Relaxed structures: WAs2

In WAs2, one As atom in 24 (6-fold site) was replaced by Ge or Te. All runs used one cell of 36 atoms, in which the atoms and the lattice relaxed.

Ge substituting for As (6-fold site) in WAs2 (C2/m), 1 in 24, relaxed in r2SCAN (VASP):
36
Lattice="-0.7573 5.0156 -6.7255 -0.7573 -5.0156 -6.7255 -9.0797 0 -0.0138" pbc="T T T"
As -7.328 0 -12.733
W -9.934 0 -12.151
As -9.172 -1.651 -10.309
As -4.575 0 -10.312
As -9.172 1.651 -10.309
As -6.758 -1.661 -9.886
Ge -2.188 0 -9.892
As -6.758 1.661 -9.886
W -5.924 -3.339 -8.096
W -5.93 0 -8.091
W -5.924 3.339 -8.096
W -1.38 -1.682 -8.049
W -1.38 1.682 -8.049
As -8.552 -3.344 -7.465
As -4.017 -1.669 -7.455
As -4.017 1.669 -7.455
As -8.552 3.344 -7.465
As -8.559 0 -7.449
As -2.03 -3.351 -6.001
As -6.579 -1.673 -6.008
As -2.034 0 -6.019
As -6.579 1.673 -6.008
As -2.03 3.351 -6.001
W -4.678 -3.344 -5.38
W -9.197 -1.672 -5.37
W -4.672 0 -5.379
W -9.197 1.672 -5.37
W -4.678 3.344 -5.38
As -3.851 -1.677 -3.587
As -8.391 0 -3.589
As -3.851 1.677 -3.587
As -5.993 0 -3.158
As -1.456 -1.688 -3.144
As -1.456 1.688 -3.144
W -0.643 0 -1.36
As -3.263 0 -0.732

Ge substituting for As (6-fold site) in WAs2 (C2/m), 1 in 24, relaxed in PBEsol (VASP):
36
Lattice="-0.7731 4.9487 -6.7099 -0.7731 -4.9487 -6.7099 -9.0682 0 -0.0363" pbc="T T T"
As -7.364 0 -12.707
W -9.957 0 -12.147
As -9.186 -1.628 -10.307
As -4.599 0 -10.297
As -9.186 1.628 -10.307
As -6.772 -1.64 -9.876
Ge -2.219 0 -9.864
As -6.772 1.64 -9.876
W -5.935 -3.294 -8.082
W -5.942 0 -8.077
W -5.935 3.294 -8.082
W -1.396 -1.662 -8.026
W -1.396 1.662 -8.026
As -8.545 -3.301 -7.48
As -4.015 -1.647 -7.459
As -8.553 0 -7.467
As -4.015 1.647 -7.459
As -8.545 3.301 -7.48
As -2.059 -3.307 -5.976
As -6.6 -1.651 -5.997
As -2.06 0 -5.992
As -6.6 1.651 -5.997
As -2.059 3.307 -5.976
W -4.685 -3.299 -5.385
W -9.202 -1.652 -5.387
W -4.681 0 -5.384
W -9.202 1.652 -5.387
W -4.685 3.299 -5.385
As -3.855 -1.654 -3.59
As -8.39 0 -3.603
As -3.855 1.654 -3.59
As -5.991 0 -3.164
As -1.459 -1.665 -3.138
As -1.459 1.665 -3.138
W -0.64 0 -1.352
As -3.245 0 -0.751

Te substituting for As (6-fold site) in WAs2 (C2/m), 1 in 24, relaxed in r2SCAN (VASP):
36
Lattice="-0.7714 5.0667 -6.7296 -0.7714 -5.0667 -6.7296 -9.1422 0 -0.0267" pbc="T T T"
As -7.386 0 -12.751
W -10.026 0 -12.14
As -4.842 0 -10.362
As -9.197 -1.729 -10.34
As -9.197 1.729 -10.34
As -6.817 -1.731 -9.875
As -6.817 1.731 -9.875
Te -2.321 0 -9.844
W -5.952 -3.389 -8.096
W -1.356 -1.773 -8.051
W -5.987 0 -8.082
W -1.356 1.773 -8.051
W -5.952 3.389 -8.096
As -8.592 -3.407 -7.461
As -8.641 0 -7.485
As -8.592 3.407 -7.461
As -4.061 -1.7 -7.447
As -4.061 1.7 -7.447
As -2.052 -3.385 -6.022
As -6.637 -1.686 -6.036
As -2.041 0 -6.021
As -6.637 1.686 -6.036
As -2.052 3.385 -6.022
W -4.74 -3.349 -5.394
W -9.288 -1.709 -5.411
W -4.717 0 -5.402
W -9.288 1.709 -5.411
W -4.74 3.349 -5.394
As -3.869 -1.679 -3.603
As -8.436 0 -3.626
As -3.869 1.679 -3.603
As -1.451 -1.659 -3.155
As -6.023 0 -3.169
As -1.451 1.659 -3.155
W -0.605 0 -1.357
As -3.278 0 -0.725

Te substituting for As (6-fold site) in WAs2 (C2/m), 1 in 24, relaxed in PBEsol (VASP):
36
Lattice="-0.7959 4.9895 -6.718 -0.7959 -4.9895 -6.718 -9.1281 0 -0.0615" pbc="T T T"
As -7.439 0 -12.736
W -10.061 0 -12.158
As -9.226 -1.7 -10.359
As -4.874 0 -10.367
As -9.226 1.7 -10.359
As -6.843 -1.707 -9.875
As -6.843 1.707 -9.875
Te -2.36 0 -9.832
W -5.972 -3.337 -8.094
W -6.004 0 -8.086
W -5.972 3.337 -8.094
W -1.385 -1.738 -8.034
W -1.385 1.738 -8.034
As -8.592 -3.35 -7.493
As -4.065 -1.671 -7.461
As -8.638 0 -7.515
As -4.065 1.671 -7.461
As -8.592 3.35 -7.493
As -2.089 -3.331 -6.001
As -6.666 -1.657 -6.034
As -2.08 0 -6.003
As -6.666 1.657 -6.034
As -2.089 3.331 -6.001
W -4.754 -3.296 -5.408
W -9.296 -1.677 -5.439
W -4.732 0 -5.415
W -9.296 1.677 -5.439
W -4.754 3.296 -5.408
As -8.437 0 -3.65
As -3.878 -1.653 -3.614
As -3.878 1.653 -3.614
As -6.023 0 -3.178
As -1.458 -1.633 -3.147
As -1.458 1.633 -3.147
W -0.606 0 -1.346
As -3.257 0 -0.749
